Relaxed structures: ScHfP2

Films of ScHfP2 were cut with (10-10) or (11-20) faces. Each has the bulk's composition, and bare surfaces. Indices refer to the conventional cell of the ordered crystal (R-3m). On the cubic axes of the simpler crystal in which Sc and Hf aren't told apart, (10-10) is of the type {211} and (11-20) is of the type {110}. The in-plane lattice was held at the bulk's, and all atoms relaxed.

The (10-10) surface of ScHfP2 (R-3m), 10.6 Å film, relaxed in r2SCAN:
40
Lattice="18.3073 0 0 0 3.7145 0 0 0 22.5476" pbc="T T F"
P 1.736 1.857 6.428
P 10.737 1.857 6.43
Sc 6.054 1.857 6.707
Hf 15.238 1.857 6.773
P 7.6 0 7.397
P 16.751 0 7.439
Sc 12.09 0 7.475
Hf 2.943 0 7.586
Hf 9.212 1.857 8.38
Sc 0.055 1.857 8.486
P 13.707 1.857 8.646
P 4.543 1.857 8.668
P 10.645 0 9.629
P 1.544 0 9.679
Sc 6.09 0 9.696
Hf 15.249 0 9.747
P 7.674 1.857 10.674
P 16.813 1.857 10.702
Hf 3.048 1.857 10.791
Sc 12.178 1.857 10.751
Sc 0.027 0 11.797
Hf 9.157 0 11.756
P 13.699 0 11.846
P 4.531 0 11.874
Hf 15.263 1.857 12.8
P 1.56 1.857 12.919
Sc 6.115 1.857 12.851
P 10.661 1.857 12.868
P 7.662 0 13.88
P 16.805 0 13.902
Sc 12.15 0 14.061
Hf 2.993 0 14.167
Hf 9.262 1.857 14.962
Sc 0.114 1.857 15.073
P 13.761 1.857 15.109
P 4.605 1.857 15.151
Sc 6.151 0 15.84
Hf 15.274 0 15.775
P 1.468 0 16.118
P 10.468 0 16.12

The (10-10) surface of ScHfP2 (R-3m), 10.6 Å film, relaxed in PBEsol:
40
Lattice="18.1197 0 0 0 3.6749 0 0 0 22.5476" pbc="T T F"
P 1.677 1.837 6.473
P 10.6 1.837 6.49
Sc 6.02 1.837 6.753
Hf 15.1 1.837 6.826
P 7.546 0 7.441
Sc 11.962 0 7.537
P 16.615 0 7.481
Hf 2.909 0 7.632
Sc 0.049 1.837 8.547
Hf 9.099 1.837 8.473
P 4.498 1.837 8.678
P 13.549 1.837 8.67
P 1.522 0 9.699
Sc 6.026 0 9.712
P 10.553 0 9.658
Hf 15.091 0 9.758
P 7.579 1.837 10.686
P 16.648 1.837 10.71
Hf 3.02 1.837 10.798
Sc 12.052 1.837 10.765
Hf 9.06 0 11.749
Sc 0.028 0 11.782
P 13.552 0 11.838
P 4.501 0 11.861
Sc 6.054 1.837 12.836
P 10.558 1.837 12.849
Hf 15.108 1.837 12.79
P 1.527 1.837 12.89
P 7.582 0 13.87
P 16.65 0 13.878
Sc 12.031 0 14
Hf 2.981 0 14.074
Hf 9.171 1.837 14.916
Sc 0.118 1.837 15.011
P 4.533 1.837 15.107
P 13.584 1.837 15.066
Hf 15.1 0 15.722
Sc 6.06 0 15.794
P 1.48 0 16.057
P 10.402 0 16.074

The (11-20) surface of ScHfP2 (R-3m), 12.9 Å film, relaxed in r2SCAN:
28
Lattice="6.4683 -0.0009 0 -2.1323 6.0701 0 0 0 24.0246" pbc="T T F"
P 1.155 1.484 6.318
P 3.181 4.586 6.318
Sc -1.066 3.035 6.619
Hf 3.234 0 6.741
Sc 0 0 8.211
Hf 2.168 3.035 8.174
P 4.316 1.529 8.333
P 0.02 4.541 8.333
P 1.103 1.529 10.142
P 3.233 4.54 10.142
Hf 3.234 0 10.186
Sc -1.066 3.035 10.187
Sc 0 0 12.012
P 4.303 1.512 12.012
Hf 2.168 3.035 12.012
P 0.033 4.557 12.012
Hf 3.234 0 13.839
Sc -1.066 3.035 13.838
P 1.103 1.529 13.883
P 3.233 4.54 13.883
P 4.316 1.529 15.692
P 0.02 4.541 15.692
Sc 0 0 15.814
Hf 2.168 3.035 15.85
Hf 3.234 0 17.284
Sc -1.066 3.035 17.405
P 1.155 1.484 17.707
P 3.181 4.586 17.707

The (11-20) surface of ScHfP2 (R-3m), 12.9 Å film, relaxed in PBEsol:
28
Lattice="6.4017 0 0 -2.1096 6.0053 0 0 0 24.0246" pbc="T T F"
P 1.138 1.47 6.366
P 3.155 4.535 6.366
Sc -1.055 3.003 6.667
Hf 3.201 0 6.789
Hf 2.146 3.003 8.237
Sc 0 0 8.267
P 4.281 1.516 8.38
P 0.011 4.49 8.38
Hf 3.201 0 10.212
P 1.082 1.51 10.159
Sc -1.055 3.003 10.211
P 3.21 4.495 10.159
Sc 0 0 12.012
P 4.269 1.501 12.012
Hf 2.146 3.003 12.012
P 0.023 4.504 12.012
Hf 3.201 0 13.813
Sc -1.055 3.003 13.814
P 1.082 1.51 13.866
P 3.21 4.495 13.866
P 4.281 1.516 15.644
P 0.011 4.49 15.644
Sc 0 0 15.757
Hf 2.146 3.003 15.787
Hf 3.201 0 17.235
Sc -1.055 3.003 17.358
P 1.138 1.47 17.659
P 3.155 4.535 17.659
